Relaxed structures: SbTe

The amount of Li in SbTe was varied, by putting it in place of one Sb atom (site 2 of 3) in cells of 48 and 12 atoms. In each cell the atoms and the lattice relaxed.

SbTe (P-3m1), relaxed in vdW-DF2 (VASP):
{"group": "P-3m1", "cell": {"a": 4.521, "c": 25.58}, "sites": [["Sb", "2c", 0, 0, 0.127], ["Sb", "2d", "1/3", "2/3", 0.2895], ["Sb", "2d", "1/3", "2/3", 0.5304], ["Te", "2c", 0, 0, 0.3571], ["Te", "2d", "1/3", "2/3", 0.0599], ["Te", "2d", "1/3", "2/3", 0.7913]]}

Li substituting for Sb (site 2 of 3) in SbTe (P-3m1), 4.17% Li, relaxed in r2SCAN+D3(BJ) (our DFT code):
{"group": "P3m1", "cell": {"a": 8.535, "c": 23.994}, "sites": [["Li", "1a", 0, 0, 0.2914], ["Sb", "1a", 0, 0, 0.5293], ["Sb", "1b", "1/3", "2/3", 0.1361], ["Sb", "1b", "1/3", "2/3", 0.8725], ["Sb", "1c", "2/3", "1/3", 0.4612], ["Sb", "1c", "2/3", "1/3", 0.7069], ["Sb", "3d", 0.1661, 0.3322, 0.4652], ["Sb", "3d", 0.1668, 0.3336, 0.7068], ["Sb", "3d", 0.3312, 0.1656, 0.1309], ["Sb", "3d", 0.3339, 0.167, 0.8728], ["Sb", "3d", 0.5021, 0.0041, 0.5276], ["Sb", "3d", 0.5025, 0.0049, 0.2952], ["Te", "1a", 0, 0, 0.0587], ["Te", "1a", 0, 0, 0.789], ["Te", "1b", "1/3", "2/3", 0.3649], ["Te", "1b", "1/3", "2/3", 0.6351], ["Te", "1c", "2/3", "1/3", 0.2119], ["Te", "1c", "2/3", "1/3", 0.9439], ["Te", "3d", 0.0025, 0.5012, 0.0606], ["Te", "3d", 0.1628, 0.3256, 0.2126], ["Te", "3d", 0.1669, 0.3337, 0.9433], ["Te", "3d", 0.323, 0.1615, 0.3604], ["Te", "3d", 0.3333, 0.1667, 0.6354], ["Te", "3d", 0.5001, 0.0002, 0.7889]]}

Li substituting for Sb (site 2 of 3) in SbTe (P-3m1), 4.17% Li, relaxed in rVV10 (our DFT code):
{"group": "P3m1", "cell": {"a": 8.753, "c": 24.115}, "sites": [["Li", "1a", 0, 0, 0.2917], ["Sb", "1a", 0, 0, 0.5304], ["Sb", "1b", "1/3", "2/3", 0.1343], ["Sb", "1b", "1/3", "2/3", 0.8744], ["Sb", "1c", "2/3", "1/3", 0.4615], ["Sb", "1c", "2/3", "1/3", 0.7063], ["Sb", "3d", 0.1661, 0.3322, 0.4657], ["Sb", "3d", 0.1669, 0.3337, 0.707], ["Sb", "3d", 0.3319, 0.1659, 0.1281], ["Sb", "3d", 0.3341, 0.1671, 0.8753], ["Sb", "3d", 0.5021, 0.0042, 0.5285], ["Sb", "3d", 0.5023, 0.0046, 0.2949], ["Te", "1a", 0, 0, 0.0556], ["Te", "1a", 0, 0, 0.7901], ["Te", "1b", "1/3", "2/3", 0.365], ["Te", "1b", "1/3", "2/3", 0.6347], ["Te", "1c", "2/3", "1/3", 0.2104], ["Te", "1c", "2/3", "1/3", 0.9472], ["Te", "3d", 0.003, 0.5015, 0.0574], ["Te", "3d", 0.1627, 0.3253, 0.2113], ["Te", "3d", 0.1669, 0.3338, 0.9462], ["Te", "3d", 0.3217, 0.1609, 0.3604], ["Te", "3d", 0.3333, 0.1666, 0.6348], ["Te", "3d", 0.5, 0.0001, 0.7898]]}

Li substituting for Sb (site 2 of 3) in SbTe (P-3m1), 4.17% Li, relaxed in vdW-DF2 (VASP):
{"group": "P3m1", "cell": {"a": 9.002, "c": 25.389}, "sites": [["Li", "1a", 0, 0, 0.2969], ["Sb", "1a", 0, 0, 0.5274], ["Sb", "1b", "1/3", "2/3", 0.1376], ["Sb", "1b", "1/3", "2/3", 0.8699], ["Sb", "1c", "2/3", "1/3", 0.4629], ["Sb", "1c", "2/3", "1/3", 0.7047], ["Sb", "3d", 0.1665, 0.333, 0.4663], ["Sb", "3d", 0.1676, 0.3352, 0.7108], ["Sb", "3d", 0.3325, 0.1663, 0.8756], ["Sb", "3d", 0.3325, 0.1663, 0.1279], ["Sb", "3d", 0.5015, 0.003, 0.5261], ["Sb", "3d", 0.5029, 0.0058, 0.293], ["Te", "1a", 0, 0, 0.0592], ["Te", "1a", 0, 0, 0.7912], ["Te", "1b", "1/3", "2/3", 0.3601], ["Te", "1b", "1/3", "2/3", 0.6412], ["Te", "1c", "2/3", "1/3", 0.2103], ["Te", "1c", "2/3", "1/3", 0.944], ["Te", "3d", 0.0009, 0.5005, 0.7901], ["Te", "3d", 0.0028, 0.5014, 0.0612], ["Te", "3d", 0.1635, 0.327, 0.2095], ["Te", "3d", 0.1673, 0.3347, 0.9418], ["Te", "3d", 0.3257, 0.1628, 0.3559], ["Te", "3d", 0.3324, 0.1662, 0.6401]]}

Li substituting for Sb (site 2 of 3) in SbTe (P-3m1), 4.17% Li, relaxed in HSE06+D3(BJ) (our DFT code):
{"group": "P3m1", "cell": {"a": 8.376, "c": 23.277}, "sites": [["Li", "1a", 0, 0, 0.2908], ["Sb", "1a", 0, 0, 0.5314], ["Sb", "1b", "1/3", "2/3", 0.1352], ["Sb", "1b", "1/3", "2/3", 0.8736], ["Sb", "1c", "2/3", "1/3", 0.4601], ["Sb", "1c", "2/3", "1/3", 0.7062], ["Sb", "3d", 0.1658, 0.3315, 0.4647], ["Sb", "3d", 0.1669, 0.3338, 0.7056], ["Sb", "3d", 0.3309, 0.1655, 0.1296], ["Sb", "3d", 0.3342, 0.1671, 0.874], ["Sb", "3d", 0.5021, 0.0042, 0.2959], ["Sb", "3d", 0.5024, 0.0047, 0.5291], ["Te", "1a", 0, 0, 0.0551], ["Te", "1a", 0, 0, 0.7891], ["Te", "1b", "1/3", "2/3", 0.3675], ["Te", "1b", "1/3", "2/3", 0.6314], ["Te", "1c", "2/3", "1/3", 0.2114], ["Te", "1c", "2/3", "1/3", 0.9475], ["Te", "3d", 0, 0.5, 0.7891], ["Te", "3d", 0.0036, 0.5018, 0.0577], ["Te", "3d", 0.1615, 0.323, 0.2132], ["Te", "3d", 0.1669, 0.3339, 0.9467], ["Te", "3d", 0.3189, 0.1594, 0.3624], ["Te", "3d", 0.3337, 0.1668, 0.6323]]}

Li substituting for Sb (site 2 of 3) in SbTe (P-3m1), 16.7% Li, relaxed in r2SCAN+D3(BJ) (our DFT code):
12
Lattice="4.2207 0 0 -2.1104 3.6553 0 0 0 23.4597" pbc="T T T"
Te 0 2.437 1.656
Sb 0 0 3.408
Te 2.11 1.218 5.3
Li 0 2.437 6.962
Te 0 0 8.526
Sb 2.11 1.218 10.553
Sb 0 2.437 12.158
Te 0 0 14.682
Sb 2.11 1.218 16.433
Te 0 2.437 18.444
Sb 0 0 20.455
Te 2.11 1.218 22.18

Li substituting for Sb (site 2 of 3) in SbTe (P-3m1), 16.7% Li, relaxed in rVV10 (our DFT code):
12
Lattice="4.3524 0 0 -2.1762 3.7693 0 0 0 23.2486" pbc="T T T"
Te 0 2.513 1.552
Sb 0 0 3.326
Te 2.176 1.256 5.259
Li 0 2.513 6.843
Te 0 0 8.348
Sb 2.176 1.256 10.448
Sb 0 2.513 12.072
Te 0 0 14.522
Sb 2.176 1.256 16.3
Te 0 2.513 18.317
Sb 0 0 20.382
Te 2.176 1.256 22.122

Li substituting for Sb (site 2 of 3) in SbTe (P-3m1), 16.7% Li, relaxed in LDA (Quantum ESPRESSO):
12
Lattice="4.2035 0 0 -2.1018 3.6404 0 0 0 22.354" pbc="T T T"
Te 0 2.427 1.433
Sb 0 0 3.185
Te 2.102 1.213 5.068
Li 0 2.427 6.57
Te 0 0 8.045
Sb 2.102 1.213 10.04
Sb 0 2.427 11.661
Te 0 0 13.895
Sb 2.102 1.213 15.661
Te 0 2.427 17.624
Sb 0 0 19.605
Te 2.102 1.213 21.337

Li substituting for Sb (site 2 of 3) in SbTe (P-3m1), 16.7% Li, relaxed in vdW-DF2 (VASP):
12
Lattice="4.4725 0 0 -2.2363 3.8733 0 0 0 24.4523" pbc="T T T"
Te 0 2.582 1.738
Sb 0 0 3.535
Te 2.236 1.291 5.511
Li 0 2.582 7.241
Te 0 0 8.692
Sb 2.236 1.291 10.968
Sb 0 2.582 12.589
Te 0 0 15.421
Sb 2.236 1.291 17.192
Te 0 2.582 19.268
Sb 0 0 21.406
Te 2.236 1.291 23.151
